PbSnF2I2 (P4mm)

This crystal was modelled from PbSnF2Cl2 (P4mm; itself made from PbFBr by substitution) by replacing Cl by I.

r2SCAN: meta-GGA DFT (VASP), gave the structure
HSE06@PBE: hybrid DFT (GPAW), at the r2SCAN geometry
LDA: plane-wave DFT (VASP), relaxed for itself

Computing times, on virtual CPUs of a shared server
Method | k-points | One run
r2SCAN (VASP) | 6×6×3 | not given
r2SCAN (GPAW) | 6×6×3 | 2.7 min on 2 CPUs
LDA (VASP) | 6×6×3 | not given
GLLB-SC (GPAW) | 6×6×3 | 45 s on 2 CPUs
HSE06@PBE (GPAW) | 3×3×2 | 39 s on 2 CPUs
One run is the wall time to compute the 6-atom cell from scratch, at fixed geometry with those k-points, plus any analysis of its bands, orbitals and charges, which differs between methods.

A machine-learned potential finds that this structure, once disturbed, distorts and gains at least 8 meV per atom. Spin-orbit coupling is left out of the properties listed below, though the crystal holds I and Pb. The formation energy's elemental references include the I2 molecule.

data_PbSnF2I2
_symmetry_space_group_name_H-M 'P4mm'
_symmetry_Int_Tables_number 99
_cell_length_a 4.174
_cell_length_b 4.174
_cell_length_c 9.293
_cell_angle_alpha 90
_cell_angle_beta 90
_cell_angle_gamma 90
loop_
_atom_site_label
_atom_site_fract_x
_atom_site_fract_y
_atom_site_fract_z
F1 0 0.5 0.0035
I1 0.5 0.5 0.6724
I2 0 0 0.3221
Sn1 0.5 0.5 0.1538
Pb1 0 0 0.8446

Property | r2SCAN | HSE06@PBE | LDA
Band gap (eV) | 2.05 | 2.44 | 1.31
Formation energy (eV/atom) | −1.628 | n/a | −1.691
Volume per atom (Å³) | 26.99 | n/a | 24.23
Harmonic-mean electron mass (m_e) | 0.394 | n/a | 0.340
Harmonic-mean hole mass (m_e) | 1.24 | n/a | 0.72

In r2SCAN the gap is indirect; the valence edge is mainly I p and Sn s; the conduction edge is mainly Sn p and Pb p. GLLB-SC in the program GPAW disagrees on the band gap, giving 3.18 eV.

At 0 K, LDA finds it unstable, with imaginary vibration at the zone centre (down to 43i cm⁻¹).